Computed properties of ScSbS (P4/nmm)

ScSbS was modelled from ScSbSe (P4/nmm) by replacing Se by S.

r2SCAN: meta-GGA DFT (our DFT code), gave the structure
HSE06: hybrid DFT (our DFT code), relaxed for itself

Computing times, on virtual CPUs of a shared AMD EPYC server
Method | k-points | One run
r2SCAN (our DFT code) | 9×9×4 | 30 s on 1 CPU
rSCAN (VASP) | 9×9×4 | not given
HSE06 (our DFT code) | 7×7×3 | 38 s on 2 CPUs
One run is the wall time to compute the 6-atom cell from scratch, at fixed geometry with those k-points, plus any analysis of its bands, orbitals and charges, which differs between methods.

The formation energy's elemental references include the S8 molecule. The plasma energy is the unscreened one, from the bands' slopes on the Fermi surface, which was sampled on a fine grid of its own, and not on the k-mesh. It is not the plasmon's energy, which is shifted by transitions between bands. Among metals that have been measured, Drude fits to optical data mostly come within 10% of such values for simple and noble metals. They are up to about 40% lower for transition metals and their compounds, and lower still for strongly correlated ones. The mean over directions is a root mean square, and can be far from the value in any one direction: here the values in the basal plane and along c differ by a factor of up to 5.6. In so anisotropic a metal, the value for the direction that conducts least is rough, and can be off twofold or more. The resistivity is only the part that phonons cause in a perfect, ordered crystal, by the Boltzmann equation with harmonic phonons and no thermal expansion. In tests, half of 74 compounds measured 1.1 to 2 times r2SCAN's value, or 1.2 to 2.1 times PBEsol's, in part from their defects. A quarter measured more, carbides often several times as much, and a few about a third less than was computed. The mean over directions is the inverse of the mean conductivity, and is near a polycrystal's value. HSE06 tends to make a metal's bands too wide and its moments too large, so a GGA is often nearer to measurement.

Property | Method and value
Formation energy (eV/atom) | r2SCAN gives −1.395, HSE06 gives −1.337
Volume per atom (Å³) | r2SCAN gives 22.71, HSE06 gives 22.36
Resistivity from phonons at 300 K (mean over directions), in μΩ cm | r2SCAN gives 14.8
Drude plasma energy (mean over directions), in eV | r2SCAN gives 5.28

It has no band gap in r2SCAN, and the states at the Fermi level are mainly Sc d. It has none in HSE06 either.

At 0 K, r2SCAN finds no imaginary vibration in a supercell of 192 atoms.

{"space_group": "P4/nmm (No. 129, origin choice 1)", "abc_angstrom": [3.718, 3.718, 9.857], "angles": [90, 90, 90], "sites": [["Sc", "2c", 0.5, 0, 0.1268], ["S", "2c", 0, 0.5, 0.1354], ["Sb", "2c", 0.5, 0, 0.4356]]}